Relaxed structures: Na2AgCl3

Biaxial strain was applied to Na2AgCl3 in the (001) plane. Positive strain is tensile. Indices refer to the conventional cell of the ordered crystal (Immm). On the cubic axes of the simpler crystal in which Na and Ag aren't told apart, (001) is of the type {110}. The atoms and the rest of the lattice relaxed, so that the only stress is the imposed one.

Na2AgCl3 (Immm), relaxed in PBEsol+D3(BJ) (VASP):
{"group": "Immm", "cell": {"a": 3.891, "b": 5.443, "c": 11.453}, "sites": [["Ag", "2a", 0, 0, 0], ["Cl", "2d", 0, 0.5, 0], ["Cl", "4j", 0, 0.5, 0.3359], ["Na", "4i", 0, 0, 0.334]]}

Na2AgCl3 (Immm), relaxed in r2SCAN+rVV10 (our DFT code):
{"group": "Immm", "cell": {"a": 3.934, "b": 5.534, "c": 11.726}, "sites": [["Ag", "2a", 0, 0, 0], ["Cl", "2d", 0, 0.5, 0], ["Cl", "4j", 0, 0.5, 0.3334], ["Na", "4i", 0, 0, 0.3345]]}

Na2AgCl3 (Immm), relaxed in PBE0 (our DFT code):
{"group": "Immm", "cell": {"a": 3.997, "b": 5.625, "c": 11.904}, "sites": [["Ag", "2a", 0, 0, 0], ["Cl", "2d", 0, 0.5, 0], ["Cl", "4j", 0, 0.5, 0.3342], ["Na", "4i", 0, 0, 0.3346]]}

Na2AgCl3 (Immm), -2% biaxial strain in the (001) plane, relaxed in HSE06 (our DFT code):
{"group": "Immm", "cell": {"a": 3.921, "b": 5.517, "c": 12.151}, "sites": [["Ag", "2a", 0, 0, 0], ["Cl", "2d", 0, 0.5, 0], ["Cl", "4j", 0, 0.5, 0.333], ["Na", "4i", 0, 0, 0.3346]]}

Na2AgCl3 (Immm), -2% biaxial strain in the (001) plane, relaxed in PBEsol (our DFT code):
{"group": "Immm", "cell": {"a": 3.872, "b": 5.431, "c": 11.913}, "sites": [["Ag", "2a", 0, 0, 0], ["Cl", "2d", 0, 0.5, 0], ["Cl", "4j", 0, 0.5, 0.3364], ["Na", "4i", 0, 0, 0.3346]]}

Na2AgCl3 (Immm), -2% biaxial strain in the (001) plane, relaxed in r2SCAN (our DFT code):
{"group": "Immm", "cell": {"a": 3.886, "b": 5.466, "c": 12.055}, "sites": [["Ag", "2a", 0, 0, 0], ["Cl", "2d", 0, 0.5, 0], ["Cl", "4j", 0, 0.5, 0.3328], ["Na", "4i", 0, 0, 0.3346]]}

Na2AgCl3 (Immm), -2% biaxial strain in the (001) plane, relaxed in PBEsol+D3(BJ) (VASP):
{"group": "Immm", "cell": {"a": 3.813, "b": 5.333, "c": 11.703}, "sites": [["Ag", "2a", 0, 0, 0], ["Cl", "2d", 0, 0.5, 0], ["Cl", "4j", 0, 0.5, 0.3346], ["Na", "4i", 0, 0, 0.3343]]}

Na2AgCl3 (Immm), -2% biaxial strain in the (001) plane, relaxed in r2SCAN+rVV10 (our DFT code):
{"group": "Immm", "cell": {"a": 3.856, "b": 5.423, "c": 11.966}, "sites": [["Ag", "2a", 0, 0, 0], ["Cl", "2d", 0, 0.5, 0], ["Cl", "4j", 0, 0.5, 0.3323], ["Na", "4i", 0, 0, 0.3347]]}

Na2AgCl3 (Immm), -2% biaxial strain in the (001) plane, relaxed in PBE0 (our DFT code):
{"group": "Immm", "cell": {"a": 3.917, "b": 5.513, "c": 12.139}, "sites": [["Ag", "2a", 0, 0, 0], ["Cl", "2d", 0, 0.5, 0], ["Cl", "4j", 0, 0.5, 0.3331], ["Na", "4i", 0, 0, 0.3346]]}

Na2AgCl3 (Immm), -1% biaxial strain in the (001) plane, relaxed in HSE06 (our DFT code):
{"group": "Immm", "cell": {"a": 3.961, "b": 5.574, "c": 12.03}, "sites": [["Ag", "2a", 0, 0, 0], ["Cl", "2d", 0, 0.5, 0], ["Cl", "4j", 0, 0.5, 0.3336], ["Na", "4i", 0, 0, 0.3346]]}

Na2AgCl3 (Immm), -1% biaxial strain in the (001) plane, relaxed in PBEsol (our DFT code):
{"group": "Immm", "cell": {"a": 3.912, "b": 5.487, "c": 11.786}, "sites": [["Ag", "2a", 0, 0, 0], ["Cl", "2d", 0, 0.5, 0], ["Cl", "4j", 0, 0.5, 0.3371], ["Na", "4i", 0, 0, 0.3344]]}

Na2AgCl3 (Immm), -1% biaxial strain in the (001) plane, relaxed in r2SCAN (our DFT code):
{"group": "Immm", "cell": {"a": 3.926, "b": 5.522, "c": 11.931}, "sites": [["Ag", "2a", 0, 0, 0], ["Cl", "2d", 0, 0.5, 0], ["Cl", "4j", 0, 0.5, 0.3334], ["Na", "4i", 0, 0, 0.3346]]}

Na2AgCl3 (Immm), -1% biaxial strain in the (001) plane, relaxed in PBEsol+D3(BJ) (VASP):
{"group": "Immm", "cell": {"a": 3.852, "b": 5.387, "c": 11.574}, "sites": [["Ag", "2a", 0, 0, 0], ["Cl", "2d", 0, 0.5, 0], ["Cl", "4j", 0, 0.5, 0.3353], ["Na", "4i", 0, 0, 0.3342]]}

Na2AgCl3 (Immm), -1% biaxial strain in the (001) plane, relaxed in r2SCAN+rVV10 (our DFT code):
{"group": "Immm", "cell": {"a": 3.896, "b": 5.478, "c": 11.843}, "sites": [["Ag", "2a", 0, 0, 0], ["Cl", "2d", 0, 0.5, 0], ["Cl", "4j", 0, 0.5, 0.3328], ["Na", "4i", 0, 0, 0.3346]]}

Na2AgCl3 (Immm), -1% biaxial strain in the (001) plane, relaxed in PBE0 (our DFT code):
{"group": "Immm", "cell": {"a": 3.957, "b": 5.569, "c": 12.018}, "sites": [["Ag", "2a", 0, 0, 0], ["Cl", "2d", 0, 0.5, 0], ["Cl", "4j", 0, 0.5, 0.3336], ["Na", "4i", 0, 0, 0.3346]]}

Na2AgCl3 (Immm), +1% biaxial strain in the (001) plane, relaxed in HSE06 (our DFT code):
{"group": "Immm", "cell": {"a": 4.041, "b": 5.686, "c": 11.81}, "sites": [["Ag", "2a", 0, 0, 0], ["Cl", "2d", 0, 0.5, 0], ["Cl", "4j", 0, 0.5, 0.3347], ["Na", "4i", 0, 0, 0.3345]]}

Na2AgCl3 (Immm), +1% biaxial strain in the (001) plane, relaxed in PBEsol (our DFT code):
{"group": "Immm", "cell": {"a": 3.991, "b": 5.598, "c": 11.555}, "sites": [["Ag", "2a", 0, 0, 0], ["Cl", "2d", 0, 0.5, 0], ["Cl", "4j", 0, 0.5, 0.3384], ["Na", "4i", 0, 0, 0.3342]]}

Na2AgCl3 (Immm), +1% biaxial strain in the (001) plane, relaxed in r2SCAN (our DFT code):
{"group": "Immm", "cell": {"a": 4.005, "b": 5.633, "c": 11.707}, "sites": [["Ag", "2a", 0, 0, 0], ["Cl", "2d", 0, 0.5, 0], ["Cl", "4j", 0, 0.5, 0.3345], ["Na", "4i", 0, 0, 0.3344]]}

Na2AgCl3 (Immm), +1% biaxial strain in the (001) plane, relaxed in PBEsol+D3(BJ) (VASP):
{"group": "Immm", "cell": {"a": 3.93, "b": 5.496, "c": 11.339}, "sites": [["Ag", "2a", 0, 0, 0], ["Cl", "2d", 0, 0.5, 0], ["Cl", "4j", 0, 0.5, 0.3365], ["Na", "4i", 0, 0, 0.3339]]}

Na2AgCl3 (Immm), +1% biaxial strain in the (001) plane, relaxed in r2SCAN+rVV10 (our DFT code):
{"group": "Immm", "cell": {"a": 3.974, "b": 5.589, "c": 11.615}, "sites": [["Ag", "2a", 0, 0, 0], ["Cl", "2d", 0, 0.5, 0], ["Cl", "4j", 0, 0.5, 0.334], ["Na", "4i", 0, 0, 0.3344]]}

Na2AgCl3 (Immm), +1% biaxial strain in the (001) plane, relaxed in PBE0 (our DFT code):
{"group": "Immm", "cell": {"a": 4.037, "b": 5.682, "c": 11.798}, "sites": [["Ag", "2a", 0, 0, 0], ["Cl", "2d", 0, 0.5, 0], ["Cl", "4j", 0, 0.5, 0.3347], ["Na", "4i", 0, 0, 0.3345]]}

Na2AgCl3 (Immm), +2% biaxial strain in the (001) plane, relaxed in HSE06 (our DFT code):
{"group": "Immm", "cell": {"a": 4.081, "b": 5.743, "c": 11.711}, "sites": [["Ag", "2a", 0, 0, 0], ["Cl", "2d", 0, 0.5, 0], ["Cl", "4j", 0, 0.5, 0.3352], ["Na", "4i", 0, 0, 0.3345]]}

Na2AgCl3 (Immm), +2% biaxial strain in the (001) plane, relaxed in PBEsol (our DFT code):
{"group": "Immm", "cell": {"a": 4.03, "b": 5.653, "c": 11.451}, "sites": [["Ag", "2a", 0, 0, 0], ["Cl", "2d", 0, 0.5, 0], ["Cl", "4j", 0, 0.5, 0.339], ["Na", "4i", 0, 0, 0.3341]]}

Na2AgCl3 (Immm), +2% biaxial strain in the (001) plane, relaxed in r2SCAN (our DFT code):
{"group": "Immm", "cell": {"a": 4.045, "b": 5.689, "c": 11.605}, "sites": [["Ag", "2a", 0, 0, 0], ["Cl", "2d", 0, 0.5, 0], ["Cl", "4j", 0, 0.5, 0.3351], ["Na", "4i", 0, 0, 0.3343]]}

Na2AgCl3 (Immm), +2% biaxial strain in the (001) plane, relaxed in PBEsol+D3(BJ) (VASP):
{"group": "Immm", "cell": {"a": 3.969, "b": 5.551, "c": 11.233}, "sites": [["Ag", "2a", 0, 0, 0], ["Cl", "2d", 0, 0.5, 0], ["Cl", "4j", 0, 0.5, 0.3371], ["Na", "4i", 0, 0, 0.3337]]}

Na2AgCl3 (Immm), +2% biaxial strain in the (001) plane, relaxed in r2SCAN+rVV10 (our DFT code):
{"group": "Immm", "cell": {"a": 4.014, "b": 5.644, "c": 11.511}, "sites": [["Ag", "2a", 0, 0, 0], ["Cl", "2d", 0, 0.5, 0], ["Cl", "4j", 0, 0.5, 0.3345], ["Na", "4i", 0, 0, 0.3343]]}

Na2AgCl3 (Immm), +2% biaxial strain in the (001) plane, relaxed in PBE0 (our DFT code):
{"group": "Immm", "cell": {"a": 4.077, "b": 5.738, "c": 11.698}, "sites": [["Ag", "2a", 0, 0, 0], ["Cl", "2d", 0, 0.5, 0], ["Cl", "4j", 0, 0.5, 0.3352], ["Na", "4i", 0, 0, 0.3345]]}

Na2AgCl3 (Immm), +2% biaxial strain in the (001) plane, other dimensions held, relaxed in HSE06 (our DFT code):
{"group": "Immm", "cell": {"a": 4.081, "b": 5.743, "c": 11.917}, "sites": [["Ag", "2a", 0, 0, 0], ["Cl", "2d", 0, 0.5, 0], ["Cl", "4j", 0, 0.5, 0.3355], ["Na", "4i", 0, 0, 0.3347]]}

Na2AgCl3 (Immm), +2% biaxial strain in the (001) plane, other dimensions held, relaxed in PBEsol (our DFT code):
{"group": "Immm", "cell": {"a": 4.03, "b": 5.653, "c": 11.667}, "sites": [["Ag", "2a", 0, 0, 0], ["Cl", "2d", 0, 0.5, 0], ["Cl", "4j", 0, 0.5, 0.3396], ["Na", "4i", 0, 0, 0.3345]]}

Na2AgCl3 (Immm), +2% biaxial strain in the (001) plane, other dimensions held, relaxed in r2SCAN (our DFT code):
{"group": "Immm", "cell": {"a": 4.045, "b": 5.689, "c": 11.816}, "sites": [["Ag", "2a", 0, 0, 0], ["Cl", "2d", 0, 0.5, 0], ["Cl", "4j", 0, 0.5, 0.3355], ["Na", "4i", 0, 0, 0.3345]]}

Na2AgCl3 (Immm), +2% biaxial strain in the (001) plane, other dimensions held, relaxed in PBEsol+D3(BJ) (VASP):
{"group": "Immm", "cell": {"a": 3.969, "b": 5.551, "c": 11.456}, "sites": [["Ag", "2a", 0, 0, 0], ["Cl", "2d", 0, 0.5, 0], ["Cl", "4j", 0, 0.5, 0.3376], ["Na", "4i", 0, 0, 0.3339]]}

Na2AgCl3 (Immm), +2% biaxial strain in the (001) plane, other dimensions held, relaxed in r2SCAN+rVV10 (our DFT code):
{"group": "Immm", "cell": {"a": 4.014, "b": 5.644, "c": 11.727}, "sites": [["Ag", "2a", 0, 0, 0], ["Cl", "2d", 0, 0.5, 0], ["Cl", "4j", 0, 0.5, 0.3349], ["Na", "4i", 0, 0, 0.3344]]}

Na2AgCl3 (Immm), +2% biaxial strain in the (001) plane, other dimensions held, relaxed in PBE0 (our DFT code):
{"group": "Immm", "cell": {"a": 4.077, "b": 5.738, "c": 11.905}, "sites": [["Ag", "2a", 0, 0, 0], ["Cl", "2d", 0, 0.5, 0], ["Cl", "4j", 0, 0.5, 0.3355], ["Na", "4i", 0, 0, 0.3347]]}
